Relaxed structures: Hf3ZrO8

In Hf3ZrO8, every Zr atom was replaced by Ti, Ge or Sn. Each began in the structure of Hf3ZrO8, and the atoms and the lattice relaxed within its symmetry.

Hf3GeO8 (P4/mmm), unstable to distortion according to a learned potential, relaxed in PBE:
{"group": "P4/mmm", "cell": {"a": 3.569, "c": 10.095}, "sites": [["Ge", "1b", 0, 0, 0.5], ["Hf", "1a", 0, 0, 0], ["Hf", "2h", 0.5, 0.5, 0.2533], ["O", "4i", 0, 0.5, 0.1266], ["O", "4i", 0, 0.5, 0.3801]]}
